Relaxed structures: NbNi4Al5

Films of NbNi4Al5 were cut with (110) or (101) faces. Each has the bulk's composition, and bare surfaces. Indices refer to the conventional cell of the ordered crystal (P4/mmm). The in-plane lattice was held at the bulk's, and all atoms relaxed.

NbNi4Al5 (P4/mmm), relaxed in r2SCAN+rVV10:
{"group": "P4/mmm", "cell": {"a": 2.85, "c": 15.535}, "sites": [["Al", "1d", 0.5, 0.5, 0.5], ["Al", "2h", 0.5, 0.5, 0.131], ["Al", "2h", 0.5, 0.5, 0.3149], ["Nb", "1a", 0, 0, 0], ["Ni", "2g", 0, 0, 0.2223], ["Ni", "2g", 0, 0, 0.408]]}

The (110) surface of NbNi4Al5 (P4/mmm), 8.1 Å film, relaxed in r2SCAN:
40
Lattice="15.5831 0 0 0 4.0365 0 0 0 19.0391" pbc="T T F"
Al 2.096 0 6.443
Al 4.928 0 6.42
Al 7.792 0 6.41
Al 10.655 0 6.42
Al 13.488 0 6.443
Nb 0 2.018 6.561
Ni 3.501 2.018 6.598
Ni 6.361 2.018 6.587
Ni 9.222 2.018 6.587
Ni 12.082 2.018 6.598
Nb 0 0 8.475
Ni 3.488 0 8.544
Ni 6.369 0 8.544
Ni 9.215 0 8.544
Ni 12.095 0 8.544
Al 2.045 2.018 8.496
Al 4.923 2.018 8.497
Al 7.792 2.018 8.49
Al 10.66 2.018 8.497
Al 13.538 2.018 8.496
Al 2.045 0 10.543
Al 4.923 0 10.542
Al 7.792 0 10.549
Al 10.66 0 10.542
Al 13.538 0 10.543
Ni 3.488 2.018 10.495
Ni 6.369 2.018 10.495
Ni 9.215 2.018 10.495
Ni 12.095 2.018 10.495
Nb 0 2.018 10.564
Ni 3.501 0 12.441
Ni 12.082 0 12.441
Nb 0 0 12.479
Ni 6.361 0 12.452
Ni 9.222 0 12.452
Al 2.096 2.018 12.596
Al 4.928 2.018 12.619
Al 7.792 2.018 12.629
Al 10.655 2.018 12.619
Al 13.488 2.018 12.596

The (110) surface of NbNi4Al5 (P4/mmm), 8.1 Å film, relaxed in PBEsol:
40
Lattice="15.5833 0 0 0 4.0261 0 0 0 19.0391" pbc="T T F"
Al 4.927 0 6.411
Al 7.792 0 6.393
Al 10.656 0 6.411
Al 2.08 0 6.467
Al 13.503 0 6.467
Nb 0 2.013 6.619
Ni 3.497 2.013 6.609
Ni 6.363 2.013 6.58
Ni 9.221 2.013 6.58
Ni 12.086 2.013 6.609
Nb 0 0 8.506
Ni 3.508 0 8.546
Ni 6.376 0 8.538
Ni 9.207 0 8.538
Ni 12.076 0 8.546
Al 2.05 2.013 8.51
Al 4.935 2.013 8.497
Al 7.792 2.013 8.489
Al 10.649 2.013 8.497
Al 13.533 2.013 8.51
Al 2.05 0 10.529
Al 4.935 0 10.542
Al 10.649 0 10.542
Al 13.533 0 10.529
Nb 0 2.013 10.533
Ni 3.508 2.013 10.493
Ni 6.376 2.013 10.501
Ni 9.207 2.013 10.501
Ni 12.076 2.013 10.493
Al 7.792 0 10.55
Nb 0 0 12.42
Ni 3.497 0 12.43
Ni 12.086 0 12.43
Ni 6.363 0 12.459
Ni 9.221 0 12.459
Al 2.08 2.013 12.572
Al 4.927 2.013 12.628
Al 7.792 2.013 12.646
Al 10.656 2.013 12.628
Al 13.503 2.013 12.572

The (110) surface of NbNi4Al5 (P4/mmm), 8.1 Å film, relaxed in r2SCAN+rVV10:
40
Lattice="15.5409 0 0 0 4.0296 0 0 0 19.0391" pbc="T T F"
Al 2.087 0 6.438
Al 4.914 0 6.417
Al 7.77 0 6.409
Al 10.627 0 6.417
Al 13.453 0 6.438
Nb 0 2.015 6.557
Ni 3.491 2.015 6.602
Ni 6.343 2.015 6.595
Ni 9.198 2.015 6.595
Ni 12.05 2.015 6.602
Nb 0 0 8.477
Ni 3.475 0 8.544
Ni 6.349 0 8.544
Ni 9.192 0 8.544
Ni 12.066 0 8.544
Al 2.036 2.015 8.497
Al 4.906 2.015 8.501
Al 7.77 2.015 8.495
Al 10.634 2.015 8.501
Al 13.505 2.015 8.497
Al 2.036 0 10.542
Al 4.906 0 10.539
Al 7.77 0 10.544
Al 10.634 0 10.539
Al 13.505 0 10.542
Ni 3.475 2.015 10.495
Ni 6.349 2.015 10.495
Ni 9.192 2.015 10.495
Ni 12.066 2.015 10.495
Nb 0 2.015 10.562
Ni 3.491 0 12.437
Ni 6.343 0 12.445
Ni 9.198 0 12.445
Ni 12.05 0 12.437
Nb 0 0 12.482
Al 2.087 2.015 12.601
Al 4.914 2.015 12.622
Al 7.77 2.015 12.631
Al 10.627 2.015 12.622
Al 13.453 2.015 12.601

The (101) surface of NbNi4Al5 (P4/mmm), 8.4 Å film, relaxed in r2SCAN:
30
Lattice="15.8423 0 0 0 2.8542 0 0 0 20.8848" pbc="T T F"
Al 1.566 1.427 6.628
Ni 9.26 0 6.659
Ni 11.853 0 7.116
Al 4.59 1.427 7.18
Al 7.535 1.427 7.531
Nb 15.335 0 7.71
Ni 2.878 0 8.108
Al 10.285 1.427 8.218
Al 13.057 1.427 8.611
Ni 5.858 0 8.677
Ni 8.578 0 9.371
Al 1.242 1.427 9.377
Al 4.081 1.427 9.849
Ni 11.402 0 9.9
Nb 14.819 0 10.442
Al 6.898 1.427 10.442
Ni 2.393 0 10.985
Al 9.714 1.427 11.036
Ni 5.217 0 11.514
Al 12.554 1.427 11.507
Ni 7.938 0 12.208
Al 0.738 1.427 12.273
Al 3.51 1.427 12.667
Ni 10.917 0 12.777
Nb 14.303 0 13.175
Al 6.26 1.427 13.354
Al 9.205 1.427 13.704
Ni 1.943 0 13.769
Ni 4.536 0 14.226
Al 12.23 1.427 14.257

The (101) surface of NbNi4Al5 (P4/mmm), 8.4 Å film, relaxed in PBEsol:
30
Lattice="15.8412 0 0 0 2.8469 0 0 0 20.8848" pbc="T T F"
Al 1.556 1.423 6.64
Ni 9.266 0 6.659
Ni 11.853 0 7.123
Al 4.591 1.423 7.164
Al 7.53 1.423 7.513
Nb 15.332 0 7.734
Ni 2.881 0 8.125
Al 10.285 1.423 8.22
Al 13.062 1.423 8.617
Ni 5.859 0 8.681
Ni 8.569 0 9.366
Al 1.233 1.423 9.385
Al 4.087 1.423 9.849
Ni 11.397 0 9.904
Nb 14.818 0 10.442
Al 6.897 1.423 10.442
Ni 2.398 0 10.98
Al 9.708 1.423 11.036
Ni 5.225 0 11.519
Al 12.562 1.423 11.5
Ni 7.935 0 12.203
Al 0.733 1.423 12.267
Al 3.51 1.423 12.664
Ni 10.913 0 12.76
Nb 14.304 0 13.151
Al 6.264 1.423 13.372
Al 9.203 1.423 13.721
Ni 1.941 0 13.762
Ni 4.528 0 14.226
Al 12.238 1.423 14.245

The (101) surface of NbNi4Al5 (P4/mmm), 8.4 Å film, relaxed in r2SCAN+rVV10:
30
Lattice="15.7999 0 0 0 2.8494 0 0 0 20.8848" pbc="T T F"
Al 1.566 1.425 6.628
Ni 9.243 0 6.661
Ni 11.83 0 7.119
Al 4.584 1.425 7.17
Al 7.515 1.425 7.528
Nb 15.289 0 7.71
Ni 2.876 0 8.114
Al 10.262 1.425 8.221
Al 13.021 1.425 8.621
Ni 5.842 0 8.683
Ni 8.556 0 9.369
Al 1.238 1.425 9.375
Al 4.073 1.425 9.847
Ni 11.37 0 9.904
Nb 14.779 0 10.442
Al 6.879 1.425 10.442
Ni 2.388 0 10.981
Al 9.686 1.425 11.038
Ni 5.203 0 11.516
Al 12.52 1.425 11.51
Ni 7.917 0 12.202
Al 0.738 1.425 12.263
Al 3.497 1.425 12.663
Ni 10.883 0 12.771
Nb 14.27 0 13.175
Al 6.244 1.425 13.357
Al 9.175 1.425 13.714
Ni 1.929 0 13.766
Ni 4.516 0 14.224
Al 12.193 1.425 14.257
